Relaxed structures: Cs2H2Hg3OI8

In Cs2H2Hg3OI8, one Hg atom in 6 (4-fold site) was replaced by Zn or Ga. All runs used one cell of 32 atoms, in which the atoms and the lattice relaxed.

Cs2H2Hg3OI8 (P1), relaxed in r2SCAN:
32
Lattice="-5.2216 0.0001 -7.5531 -3.7779 11.059 -0.0365 9.8897 0 -7.4074" pbc="T T T"
O 5.576 0 -13.491
H 5.425 0 -12.535
Hg 1.062 4.303 -12.219
Hg 1.745 0 -11.648
I 3.758 4.252 -11.169
I -0.02 6.807 -11.205
I -0.094 2.167 -10.769
I -3.872 8.892 -10.806
I 3.684 8.892 -10.733
I 3.877 0 -9.948
Cs -5.263 2.721 -7.527
Cs 2.293 2.721 -7.454
I -1.516 4.31 -7.458
I -5.294 6.749 -7.494
Cs -1.484 8.338 -7.49
I 6.04 4.31 -7.385
I 2.262 6.749 -7.421
Cs 6.071 8.338 -7.417
I -0.647 0 -6.905
I 6.909 0 -6.832
H -3.349 0 -6.176
H 4.207 0 -6.103
O 3.242 0 -6.01
H 3.091 0 -5.055
Hg -5.05 6.755 -4.775
Hg -1.272 4.303 -4.738
Hg 2.505 6.755 -4.702
Hg -0.589 0 -4.168
I 1.424 4.252 -3.688
I -2.354 6.807 -3.725
I -2.428 2.167 -3.289
I 1.543 0 -2.467

Cs2H2Hg3OI8 (P1), relaxed in PBEsol:
32
Lattice="-5.1656 0 -7.4347 -3.6913 10.8462 -0.0677 9.6008 0.0004 -7.1649" pbc="T T T"
O 5.319 0.001 -13.185
H 5.136 0.001 -12.22
Hg 0.97 4.244 -11.912
Hg 1.505 0 -11.381
I 3.631 4.109 -10.875
I -0.061 6.737 -10.943
I -0.222 2.15 -10.465
I -3.913 8.696 -10.533
I 3.47 8.696 -10.398
I 3.743 0 -9.824
Cs -5.197 2.648 -7.423
I -5.207 6.613 -7.381
Cs -1.504 8.198 -7.355
Cs 2.186 2.648 -7.289
I -1.515 4.234 -7.313
I 5.868 4.234 -7.178
I 2.176 6.613 -7.246
Cs 5.879 8.198 -7.22
I -0.748 0 -6.814
I 6.635 0 -6.679
H -3.3 0 -6.093
H 4.084 0.001 -5.958
O 3.102 0 -5.885
H 2.918 0 -4.92
Hg -4.94 6.602 -4.681
Hg -1.248 4.244 -4.613
Hg 2.444 6.602 -4.546
Hg -0.713 0 -4.081
I 1.413 4.109 -3.575
I -2.279 6.737 -3.643
I -2.44 2.15 -3.165
I 1.525 0 -2.524

Cs2H2Hg3OI8 (started in P1), relaxed in r2SCAN+D3(BJ)-ATM:
{"group": "Cm", "cell": {"a": 7.466, "b": 21.888, "c": 7.714, "beta": 106.96}, "sites": [["Cs", "4b", 0.496, 0.3767, 0.005], ["H", "2a", 0.2018, 0, 0.3269], ["H", "2a", 0.3043, 0, 0.1814], ["Hg", "2a", 0.2515, 0.5, 0.4438], ["Hg", "4b", 0.1366, 0.3049, 0.37], ["I", "2a", 0.1061, 0, 0.6732], ["I", "2a", 0.1283, 0.5, 0.0737], ["I", "4b", 0.0399, 0.1905, 0.5091], ["I", "4b", 0.0403, 0.4022, 0.5651], ["I", "4b", 0.4904, 0.1951, 0.0022], ["O", "2a", 0.1801, 0, 0.197]]}

Cs2H2Hg3OI8 (P1), relaxed in HSE06:
32
Lattice="-5.3201 -0.0004 -7.7777 -3.8243 11.1462 -0.0541 9.9785 0.0001 -7.56" pbc="T T T"
O 5.599 0 -13.869
H 5.42 0 -12.921
Hg 1.019 4.326 -12.531
Hg 1.682 -0.001 -11.906
I -0.112 6.808 -11.555
I 3.712 4.338 -11.5
I -3.913 8.942 -11.091
I -0.089 2.204 -11.037
I 3.736 8.942 -10.982
I 3.859 0 -10.27
Cs -5.355 2.732 -7.791
Cs 2.294 2.732 -7.682
Cs -1.53 8.414 -7.735
I -1.558 4.323 -7.574
I -5.383 6.823 -7.628
Cs 6.12 8.415 -7.627
I 6.091 4.323 -7.465
I 2.266 6.824 -7.519
I -0.692 0 -6.969
I 6.957 0 -6.86
H -3.415 0 -6.378
H 4.234 0 -6.269
O 3.27 0 -6.2
H 3.091 0 -5.252
Hg -1.31 4.326 -4.862
Hg -5.135 6.82 -4.916
Hg 2.515 6.82 -4.807
Hg -0.647 -0.001 -4.237
I -2.441 6.808 -3.886
I 1.383 4.338 -3.831
I -2.418 2.204 -3.368
I 1.529 0 -2.602

Zn substituting for Hg (4-fold site) in Cs2H2Hg3OI8 (P1), 1 in 6, relaxed in r2SCAN:
32
Lattice="-5.1931 -0.0107 -7.5343 -3.7361 11.0027 -0.035 9.8502 0.0226 -7.3994" pbc="T T T"
O 1.829 10.988 -13.499
H 1.67 10.979 -12.545
Hg 1.053 4.296 -12.207
Hg 1.731 0.044 -11.604
I -0.045 6.789 -11.199
I 3.737 4.245 -11.135
I -3.854 8.872 -10.784
I -0.123 2.192 -10.728
I 3.739 8.887 -10.74
I 3.882 0.024 -9.928
Cs -5.193 2.691 -7.485
I -5.221 6.687 -7.485
I 2.292 6.728 -7.461
Cs -1.443 8.26 -7.487
Cs 2.285 2.707 -7.422
I 6.039 4.289 -7.392
Cs 6.08 8.302 -7.422
I -1.453 4.264 -7.163
I -4.376 10.959 -6.988
I 6.885 0.02 -6.809
H -7.057 10.96 -6.186
H 0.458 10.985 -6.146
O -0.505 10.984 -6.042
H -0.644 10.974 -5.084
Hg -4.998 6.698 -4.765
Hg 2.457 6.768 -4.742
Zn -1.233 4.341 -4.621
Hg -0.567 0.079 -4.224
I 1.278 4.29 -3.721
I -2.282 6.619 -3.706
I -2.355 2.293 -3.396
I 1.528 0.007 -2.481

Zn substituting for Hg (4-fold site) in Cs2H2Hg3OI8 (P1), 1 in 6, relaxed in PBEsol:
32
Lattice="-5.146 -0.0019 -7.4237 -3.6551 10.7959 -0.0797 9.5625 0.0278 -7.154" pbc="T T T"
O 1.65 10.8 -13.253
H 1.468 10.796 -12.287
Hg 0.947 4.251 -11.903
Hg 1.488 0.053 -11.339
I -0.099 6.74 -10.952
I 3.598 4.118 -10.845
I -3.904 8.694 -10.524
I -0.257 2.187 -10.428
I 3.508 8.708 -10.421
I 3.743 0.037 -9.807
Cs -5.146 2.631 -7.397
I -5.139 6.565 -7.381
Cs -1.466 8.135 -7.358
Cs 2.179 2.642 -7.263
I 2.202 6.599 -7.295
I 5.866 4.22 -7.182
Cs 5.886 8.17 -7.234
I -1.465 4.195 -7.039
I -4.397 10.766 -6.943
I 6.616 0.022 -6.65
H -6.93 10.769 -6.174
O -0.561 10.785 -5.963
H 0.421 10.788 -6.044
H -0.736 10.782 -4.996
Hg -4.888 6.55 -4.678
Hg 2.39 6.617 -4.591
Zn -1.226 4.267 -4.516
Hg -0.701 0.065 -4.136
I 1.257 4.157 -3.613
I -2.218 6.551 -3.621
I -2.377 2.271 -3.271
I 1.506 0.008 -2.539

Zn substituting for Hg (4-fold site) in Cs2H2Hg3OI8 (P1), 1 in 6, relaxed in r2SCAN+D3(BJ)-ATM:
32
Lattice="-5.1216 -0.0053 -7.3996 -3.6975 10.8914 -0.0333 9.7468 0.0211 -7.2893" pbc="T T T"
O 1.817 10.882 -13.262
H 1.671 10.873 -12.305
Hg 1.05 4.27 -12.007
Hg 1.735 0.055 -11.42
I -0.005 6.766 -10.994
I 3.728 4.167 -10.936
I -3.822 8.791 -10.599
I 3.675 8.802 -10.566
I -0.141 2.174 -10.545
I 3.874 0.031 -9.736
I -5.162 6.62 -7.398
I 2.268 6.651 -7.385
Cs -5.128 2.673 -7.342
Cs 2.27 2.686 -7.287
I 5.969 4.249 -7.322
Cs -1.418 8.176 -7.347
Cs 6.016 8.21 -7.299
I -1.436 4.227 -7.084
I -4.317 10.852 -6.918
I 6.818 0.02 -6.755
H -6.966 10.856 -6.073
H 0.463 10.878 -6.044
O -0.5 10.876 -5.925
H -0.625 10.867 -4.965
Hg -4.939 6.62 -4.682
Hg 2.433 6.686 -4.67
Zn -1.213 4.302 -4.545
Hg -0.547 0.074 -4.161
I 1.291 4.21 -3.637
I -2.228 6.588 -3.632
I -2.354 2.265 -3.335
I -2.165 10.892 -2.442

Zn substituting for Hg (4-fold site) in Cs2H2Hg3OI8 (P1), 1 in 6, relaxed in HSE06:
32
Lattice="-5.2799 -0.0167 -7.7569 -3.7744 11.0843 -0.0441 9.9476 0.0271 -7.5717" pbc="T T T"
O 1.828 11.065 -13.904
H 1.648 11.06 -12.957
Hg 1.039 4.318 -12.52
Hg 1.696 0.025 -11.888
I 3.72 4.329 -11.468
I -0.118 6.782 -11.539
I -3.879 8.916 -11.079
I -0.088 2.213 -11.014
I 3.818 8.937 -11.002
I 3.874 0.012 -10.257
Cs -5.273 2.7 -7.748
Cs 2.285 2.718 -7.666
Cs -1.478 8.328 -7.743
I -5.298 6.75 -7.608
I 2.297 6.802 -7.554
Cs 6.133 8.383 -7.641
I 6.095 4.315 -7.475
I -1.491 4.283 -7.301
I -4.451 11.045 -7.059
I 6.941 0.025 -6.863
H -7.155 11.035 -6.402
O -0.509 11.062 -6.257
H 0.455 11.065 -6.342
H -0.672 11.054 -5.307
Hg -5.062 6.754 -4.895
Zn -1.265 4.37 -4.755
Hg 2.476 6.82 -4.841
Hg -0.61 0.076 -4.29
I 1.257 4.363 -3.863
I -2.357 6.64 -3.85
I -2.343 2.319 -3.473
I 1.525 0.018 -2.605

Ga substituting for Hg (4-fold site) in Cs2H2Hg3OI8 (P1), 1 in 6, relaxed in r2SCAN (doubtful):
32
Lattice="-5.1736 -0.0225 -7.5403 -3.6992 11.0138 -0.0334 9.8249 0.0458 -7.4145" pbc="T T T"
O 1.797 10.954 -13.438
H 1.627 10.925 -12.484
Hg 0.967 4.304 -12.215
Hg 1.856 0.17 -11.633
I 0.026 6.899 -11.268
I 3.717 4.225 -11.18
I -0.18 2.287 -10.661
I -3.812 8.924 -10.68
I 3.795 8.922 -10.68
I 4.045 0.078 -9.903
I -5.12 6.61 -7.563
I 2.287 6.65 -7.55
Cs -1.384 8.346 -7.572
Cs 6.108 8.327 -7.455
Cs -5.261 2.571 -7.448
Cs 2.373 2.624 -7.439
I 6.048 4.315 -7.412
I -1.388 4.224 -7.099
I -4.501 10.94 -7.135
I 3.038 10.979 -6.911
H -7.061 10.906 -6.101
H 0.463 10.95 -6.09
O -0.499 10.951 -5.955
H -0.604 10.944 -4.993
Hg 2.527 7.193 -4.908
Hg -5.304 6.73 -4.843
Ga -1.19 4.379 -4.55
Hg -3.967 10.958 -4.418
I 1.291 4.315 -3.778
I -2.236 6.644 -3.801
I -2.352 2.378 -3.418
I -2.055 11.002 -2.423

Ga substituting for Hg (4-fold site) in Cs2H2Hg3OI8 (P1), 1 in 6, relaxed in PBEsol:
32
Lattice="-5.1198 -0.0016 -7.3778 -3.6272 10.7949 -0.0855 9.5328 0.047 -7.1244" pbc="T T T"
O 1.638 10.802 -13.175
H 1.449 10.795 -12.208
Hg 0.925 4.264 -11.823
Hg 1.504 0.13 -11.267
I -0.012 6.81 -10.859
I 3.614 4.07 -10.808
I -3.876 8.738 -10.386
I -0.321 2.265 -10.311
I 3.503 8.727 -10.307
I 3.842 0.098 -9.772
I -5.036 6.534 -7.415
Cs -1.42 8.22 -7.379
Cs -5.195 2.562 -7.345
Cs 2.267 2.604 -7.263
I 2.169 6.558 -7.335
I 5.859 4.256 -7.166
Cs 5.877 8.184 -7.187
I -1.408 4.148 -6.961
I -4.454 10.763 -7.028
I 2.896 10.812 -6.757
H -6.913 10.75 -6.125
H 0.428 10.782 -5.986
O -0.554 10.786 -5.896
H -0.722 10.781 -4.926
Hg -5.054 6.554 -4.69
Hg 2.476 6.847 -4.648
Ga -1.191 4.276 -4.413
Hg -4.195 10.734 -4.284
I 1.293 4.143 -3.602
I -2.179 6.581 -3.637
I -2.391 2.285 -3.249
I -2.045 10.754 -2.564

Ga substituting for Hg (4-fold site) in Cs2H2Hg3OI8 (P1), 1 in 6, relaxed in r2SCAN+D3(BJ)-ATM:
32
Lattice="-5.1221 -0.0145 -7.4359 -3.6688 10.8802 -0.0398 9.712 0.0391 -7.3015" pbc="T T T"
O 1.769 10.83 -13.247
H 1.596 10.802 -12.293
Hg 0.953 4.266 -12.049
Hg 1.795 0.17 -11.46
I 0.04 6.853 -11.081
I 3.684 4.131 -11.002
I -0.23 2.265 -10.502
I -3.809 8.818 -10.534
I 3.7 8.832 -10.518
I 3.995 0.08 -9.756
I -5.087 6.547 -7.499
I 2.24 6.559 -7.494
Cs -1.383 8.235 -7.455
Cs -5.198 2.563 -7.352
Cs 2.33 2.598 -7.325
I 5.964 4.26 -7.345
Cs 6.025 8.213 -7.34
I -4.43 10.819 -7.063
I -1.398 4.178 -7.032
I 3.012 10.85 -6.848
H -6.977 10.786 -6.021
H 0.459 10.823 -6.01
O -0.502 10.824 -5.867
H -0.601 10.816 -4.904
Hg -5.239 6.643 -4.775
Hg 2.503 7.06 -4.843
Ga -1.188 4.324 -4.484
Hg -3.971 10.826 -4.345
I 1.291 4.224 -3.702
I -2.212 6.599 -3.726
I -2.358 2.323 -3.358
I -2.042 10.861 -2.384

Ga substituting for Hg (4-fold site) in Cs2H2Hg3OI8 (P1), 1 in 6, relaxed in HSE06 (doubtful: this method may have relaxed the cell to another structure than the given one):
32
Lattice="-4.9844 -0.0392 -7.535 -3.7003 11.2675 0.0839 10.1571 0.0771 -7.8837" pbc="T T T"
O 2.143 11.214 -13.645
H 2.003 11.176 -12.691
Hg 1.385 4.354 -12.518
Hg 2.489 0.138 -12.067
I 4.166 4.391 -11.609
I 0.398 6.923 -11.511
I 4.332 8.994 -11.079
I 0.303 2.329 -10.992
I -3.401 9.103 -10.944
I 4.475 0.065 -10.108
Cs 2.649 2.744 -7.744
I 6.286 4.508 -7.704
I 2.462 6.846 -7.681
Cs -1.237 8.579 -7.712
Cs 6.384 8.59 -7.749
I -4.971 6.698 -7.5
Cs -5.118 2.568 -7.391
I 6.801 0.057 -7.248
I -1.185 4.329 -7.189
I -4.643 11.188 -6.99
H 0.615 11.243 -6.359
O -0.334 11.248 -6.155
H -7.052 11.134 -5.87
H -0.363 11.23 -5.192
Hg 2.736 7.296 -5.041
Hg -5.155 6.836 -4.805
Ga -0.993 4.536 -4.653
Hg -3.54 11.19 -4.414
I 1.496 4.516 -3.934
I -2.046 6.785 -3.923
I -2.127 2.591 -3.453
I -1.84 11.25 -2.19
